Relaxed structures: Hg3Zn5S6Se2

In Hg3Zn5S6Se2, one Hg atom in 9 (site 3 of 3) was replaced by Al, Ga or Au. All runs used one cell of 48 atoms, in which the atoms and the lattice relaxed.

Hg3Zn5S6Se2 (P3m1), relaxed in r2SCAN:
{"group": "P3m1", "cell": {"a": 3.957, "c": 26.615}, "sites": [["Hg", "1a", 0, 0, 0.2539], ["Hg", "1b", "1/3", "2/3", 0.3888], ["Hg", "1b", "1/3", "2/3", 0.8791], ["S", "1a", 0, 0, 0.0874], ["S", "1a", 0, 0, 0.3474], ["S", "1a", 0, 0, 0.5979], ["S", "1b", "1/3", "2/3", 0.4838], ["S", "1b", "1/3", "2/3", 0.9733], ["S", "1c", "2/3", "1/3", 0.7128], ["Se", "1a", 0, 0, 0.8309], ["Se", "1c", "2/3", "1/3", 0.2058], ["Zn", "1a", 0, 0, 0.5103], ["Zn", "1a", 0, 0, 0.7394], ["Zn", "1a", 0, 0, 0.9999], ["Zn", "1c", "2/3", "1/3", 0.1141], ["Zn", "1c", "2/3", "1/3", 0.6252]]}

Al substituting for Hg (site 3 of 3) in Hg3Zn5S6Se2 (P3m1), 1 in 9, relaxed in r2SCAN:
{"group": "P31m", "cell": {"a": 6.846, "c": 26.589}, "sites": [["Al", "1a", 0, 0, 0.1278], ["Hg", "1a", 0, 0, 0.6112], ["Hg", "2b", "1/3", "2/3", 0.1193], ["Hg", "2b", "1/3", "2/3", 0.6111], ["Hg", "3c", 0, 0.3331, 0.7462], ["S", "1a", 0, 0, 0.0401], ["S", "1a", 0, 0, 0.5145], ["S", "2b", "1/3", "2/3", 0.0257], ["S", "2b", "1/3", "2/3", 0.5144], ["S", "3c", 0, 0.3288, 0.915], ["S", "3c", 0, 0.3325, 0.3999], ["S", "3c", 0, 0.3332, 0.6527], ["S", "3c", 0, 0.6627, 0.2848], ["Se", "3c", 0, 0.3131, 0.166], ["Se", "3c", 0, 0.666, 0.7957], ["Zn", "3c", 0, 0.328, 0.2606], ["Zn", "3c", 0, 0.3315, 0.0014], ["Zn", "3c", 0, 0.3332, 0.4891], ["Zn", "3c", 0, 0.6645, 0.8863], ["Zn", "3c", 0, 0.6654, 0.3743]]}

Al substituting for Hg (site 3 of 3) in Hg3Zn5S6Se2 (P3m1), 1 in 9, relaxed in PBEsol:
{"group": "P31m", "cell": {"a": 6.804, "c": 26.372}, "sites": [["Al", "1a", 0, 0, 0.1268], ["Hg", "1a", 0, 0, 0.6114], ["Hg", "2b", "1/3", "2/3", 0.1194], ["Hg", "2b", "1/3", "2/3", 0.6114], ["Hg", "3c", 0, 0.3329, 0.7459], ["S", "1a", 0, 0, 0.0385], ["S", "1a", 0, 0, 0.5151], ["S", "2b", "1/3", "2/3", 0.0259], ["S", "2b", "1/3", "2/3", 0.515], ["S", "3c", 0, 0.3292, 0.9144], ["S", "3c", 0, 0.3326, 0.4002], ["S", "3c", 0, 0.3332, 0.6525], ["S", "3c", 0, 0.6629, 0.2849], ["Se", "3c", 0, 0.3146, 0.166], ["Se", "3c", 0, 0.6659, 0.795], ["Zn", "3c", 0, 0.3284, 0.2609], ["Zn", "3c", 0, 0.3314, 0.0013], ["Zn", "3c", 0, 0.3332, 0.4896], ["Zn", "3c", 0, 0.6644, 0.8863], ["Zn", "3c", 0, 0.6655, 0.3746]]}

Ga substituting for Hg (site 3 of 3) in Hg3Zn5S6Se2 (P3m1), 1 in 9, relaxed in r2SCAN:
{"group": "P31m", "cell": {"a": 6.849, "c": 26.594}, "sites": [["Ga", "1a", 0, 0, 0.128], ["Hg", "1a", 0, 0, 0.6111], ["Hg", "2b", "1/3", "2/3", 0.119], ["Hg", "2b", "1/3", "2/3", 0.6112], ["Hg", "3c", 0, 0.3325, 0.7462], ["S", "1a", 0, 0, 0.0382], ["S", "1a", 0, 0, 0.5146], ["S", "2b", "1/3", "2/3", 0.0258], ["S", "2b", "1/3", "2/3", 0.5146], ["S", "3c", 0, 0.3295, 0.9147], ["S", "3c", 0, 0.3327, 0.4002], ["S", "3c", 0, 0.3332, 0.6527], ["S", "3c", 0, 0.6638, 0.2851], ["Se", "3c", 0, 0.3173, 0.1662], ["Se", "3c", 0, 0.6657, 0.7954], ["Zn", "3c", 0, 0.3293, 0.2607], ["Zn", "3c", 0, 0.3301, 0.0012], ["Zn", "3c", 0, 0.3333, 0.4893], ["Zn", "3c", 0, 0.6649, 0.8862], ["Zn", "3c", 0, 0.6657, 0.3744]]}

Ga substituting for Hg (site 3 of 3) in Hg3Zn5S6Se2 (P3m1), 1 in 9, relaxed in PBEsol:
{"group": "P31m", "cell": {"a": 6.807, "c": 26.376}, "sites": [["Ga", "1a", 0, 0, 0.1269], ["Hg", "1a", 0, 0, 0.6114], ["Hg", "2b", "1/3", "2/3", 0.1194], ["Hg", "2b", "1/3", "2/3", 0.6115], ["Hg", "3c", 0, 0.3321, 0.7459], ["S", "1a", 0, 0, 0.0365], ["S", "1a", 0, 0, 0.5153], ["S", "2b", "1/3", "2/3", 0.026], ["S", "2b", "1/3", "2/3", 0.5153], ["S", "3c", 0, 0.3301, 0.9141], ["S", "3c", 0, 0.3328, 0.4006], ["S", "3c", 0, 0.3331, 0.6524], ["S", "3c", 0, 0.6641, 0.2852], ["Se", "3c", 0, 0.3185, 0.1662], ["Se", "3c", 0, 0.6654, 0.7947], ["Zn", "3c", 0, 0.3299, 0.2609], ["Zn", "3c", 0, 0.3302, 0.0011], ["Zn", "3c", 0, 0.3333, 0.4898], ["Zn", "3c", 0, 0.665, 0.8861], ["Zn", "3c", 0, 0.6658, 0.3747]]}

Au substituting for Hg (site 3 of 3) in Hg3Zn5S6Se2 (P3m1), 1 in 9, relaxed in r2SCAN:
{"group": "P31m", "cell": {"a": 6.816, "c": 26.68}, "sites": [["Au", "1a", 0, 0, 0.111], ["Hg", "1a", 0, 0, 0.6109], ["Hg", "2b", "1/3", "2/3", 0.1247], ["Hg", "2b", "1/3", "2/3", 0.6107], ["Hg", "3c", 0, 0.3335, 0.746], ["S", "1a", 0, 0, 0.0236], ["S", "1a", 0, 0, 0.5163], ["S", "2b", "1/3", "2/3", 0.0291], ["S", "2b", "1/3", "2/3", 0.5162], ["S", "3c", 0, 0.333, 0.4021], ["S", "3c", 0, 0.3336, 0.6529], ["S", "3c", 0, 0.3351, 0.9132], ["S", "3c", 0, 0.6656, 0.287], ["Se", "3c", 0, 0.311, 0.1682], ["Se", "3c", 0, 0.667, 0.7948], ["Zn", "3c", 0, 0.333, 0.2596], ["Zn", "3c", 0, 0.3331, 0.4892], ["Zn", "3c", 0, 0.3359, 0.0013], ["Zn", "3c", 0, 0.6661, 0.3743], ["Zn", "3c", 0, 0.6676, 0.887]]}

Au substituting for Hg (site 3 of 3) in Hg3Zn5S6Se2 (P3m1), 1 in 9, relaxed in PBEsol:
{"group": "P31m", "cell": {"a": 6.769, "c": 26.492}, "sites": [["Au", "1a", 0, 0, 0.1115], ["Hg", "1a", 0, 0, 0.611], ["Hg", "2b", "1/3", "2/3", 0.1246], ["Hg", "2b", "1/3", "2/3", 0.6108], ["Hg", "3c", 0, 0.3337, 0.7456], ["S", "1a", 0, 0, 0.0239], ["S", "1a", 0, 0, 0.5165], ["S", "2b", "1/3", "2/3", 0.0293], ["S", "2b", "1/3", "2/3", 0.5164], ["S", "3c", 0, 0.333, 0.402], ["S", "3c", 0, 0.3336, 0.6528], ["S", "3c", 0, 0.335, 0.9132], ["S", "3c", 0, 0.6656, 0.2868], ["Se", "3c", 0, 0.31, 0.1678], ["Se", "3c", 0, 0.6671, 0.7946], ["Zn", "3c", 0, 0.3329, 0.2597], ["Zn", "3c", 0, 0.3331, 0.4894], ["Zn", "3c", 0, 0.336, 0.0015], ["Zn", "3c", 0, 0.6661, 0.3745], ["Zn", "3c", 0, 0.6677, 0.8871]]}
